Relaxed structures: V3P

Films of V3P were cut with (100) or (110) faces. Each has the bulk's composition, and bare surfaces. The in-plane lattice was held at the bulk's, and all atoms relaxed.

V3P (I-4), relaxed in PBEsol:
{"group": "I-4", "cell": {"a": 9.248, "c": 4.674}, "sites": [["P", "8g", 0.0235, 0.2102, 0.2609], ["V", "8g", 0.0124, 0.1452, 0.7604], ["V", "8g", 0.0812, 0.5931, 0.9875], ["V", "8g", 0.1949, 0.7183, 0.507]]}

The (100) surface of V3P (I-4), 11.6 Å film, relaxed in r2SCAN:
40
Lattice="9.3061 0 0 0 4.7024 0 0 0 23.9718" pbc="T T F"
V 8.355 4.516 6.706
V 0.958 2.357 6.784
P 6.52 1.277 7.038
V 6.165 3.624 7.247
P 2.756 0.993 7.535
V 3.196 3.346 7.756
V 8.505 2.339 8.042
V 0.708 4.67 8.193
V 4.773 1.273 8.658
V 7.264 4.667 9.102
P 4.955 3.644 9.266
V 1.807 2.352 9.379
V 2.859 0.03 9.973
P 9.053 1.224 10.051
V 6.67 2.325 10.2
V 9.193 3.58 10.643
V 3.909 2.337 11.072
V 5.527 0.094 11.222
P 1.957 3.485 11.763
V 1.362 1.143 11.859
V 7.944 1.143 12.113
P 7.349 3.485 12.209
V 3.779 0.094 12.75
V 5.397 2.337 12.9
V 0.113 3.58 13.329
V 2.636 2.325 13.772
P 0.253 1.224 13.921
V 6.447 0.03 13.998
V 7.499 2.352 14.593
P 4.351 3.644 14.706
V 2.042 4.667 14.869
V 4.533 1.273 15.314
V 8.598 4.67 15.778
V 0.801 2.339 15.93
V 6.11 3.346 16.215
P 6.55 0.993 16.437
V 3.141 3.624 16.725
P 2.786 1.277 16.934
V 8.349 2.357 17.188
V 0.951 4.516 17.266

The (100) surface of V3P (I-4), 11.6 Å film, relaxed in PBEsol:
40
Lattice="9.2474 0 0 0 4.6734 0 0 0 23.9718" pbc="T T F"
V 0.953 2.353 6.825
V 8.265 4.466 6.758
P 6.474 1.289 7.089
V 6.08 3.616 7.268
P 2.732 0.979 7.551
V 3.19 3.324 7.739
V 8.447 2.333 8.075
V 0.7 4.637 8.211
V 4.73 1.261 8.68
V 7.215 4.638 9.132
P 4.905 3.618 9.29
V 1.808 2.344 9.382
V 2.829 0.032 9.984
P 9.012 1.211 10.059
V 6.627 2.308 10.198
V 9.137 3.552 10.654
V 3.885 2.314 11.09
V 5.49 0.094 11.226
P 1.948 3.464 11.775
V 1.35 1.135 11.863
V 7.897 1.135 12.109
P 7.3 3.464 12.197
V 3.758 0.094 12.746
V 5.363 2.314 12.882
V 0.111 3.552 13.318
V 2.621 2.308 13.773
P 0.236 1.211 13.912
V 6.418 0.032 13.988
V 7.44 2.344 14.59
P 4.343 3.618 14.682
V 2.032 4.638 14.84
V 4.517 1.261 15.291
V 8.547 4.637 15.761
V 0.801 2.333 15.897
V 6.057 3.324 16.232
P 6.515 0.979 16.421
V 3.167 3.616 16.703
P 2.773 1.289 16.883
V 8.294 2.353 17.147
V 0.983 4.466 17.214

The (110) surface of V3P (I-4), 13.1 Å film, relaxed in r2SCAN:
32
Lattice="4.7024 0 0 -2.3512 6.5804 0 0 0 24.9451" pbc="T T F"
P -1.093 4.805 6.725
V 2.202 2.921 6.883
V 1.229 5.293 6.858
V 1.083 0.536 7.222
P 3.463 1.013 7.344
V 0.051 3.025 7.914
V 0.04 5.731 8.887
V 2.363 4.376 9.02
V 2.282 1.954 9.284
V 0.006 0.519 9.376
V 0.081 3.314 10.311
P -1.206 5.332 10.879
P 3.601 1.552 11.302
V 1.155 5.72 11.394
V 1.231 1.026 11.64
V 2.321 3.452 11.874
V -0.03 3.129 13.071
V -1.12 5.554 13.305
V 3.506 0.861 13.551
P 1.249 5.029 13.643
P 1.145 1.249 14.066
V 2.432 3.267 14.634
V 2.357 6.061 15.569
V -0.069 4.626 15.661
V 0.012 2.204 15.925
V 2.391 0.849 16.058
V 2.402 3.556 17.032
P 1.112 5.567 17.601
V -1.268 6.044 17.723
V 3.58 1.287 18.088
V -0.149 3.659 18.062
P 1.258 1.775 18.22

The (110) surface of V3P (I-4), 13.1 Å film, relaxed in PBEsol:
32
Lattice="4.6734 0 0 -2.3367 6.5389 0 0 0 24.9451" pbc="T T F"
P -1.081 4.854 6.805
V 2.184 2.981 6.859
V 1.228 5.338 6.924
V 1.082 0.626 7.236
P 3.441 1.09 7.376
V 0.054 3.068 7.948
V 2.344 4.377 9.048
V 0.041 5.782 8.954
V 2.263 2.007 9.303
V 0.015 0.553 9.379
V 0.082 3.312 10.335
P -1.205 5.297 10.908
P 3.577 1.538 11.294
V 1.14 5.674 11.413
V 1.225 1.018 11.63
V 2.305 3.424 11.889
V -0.031 3.114 13.056
V -1.112 5.521 13.315
V 3.477 0.865 13.533
P 1.241 5.001 13.651
P 1.132 1.242 14.037
V 2.418 3.227 14.61
V -0.074 4.532 15.642
V 2.352 5.986 15.566
V 0.007 2.162 15.897
V 2.377 0.757 15.991
V 2.39 3.471 16.997
P 1.104 5.449 17.57
V -1.255 5.912 17.709
V 3.564 1.201 18.021
P 1.256 1.685 18.14
V -0.153 3.558 18.086
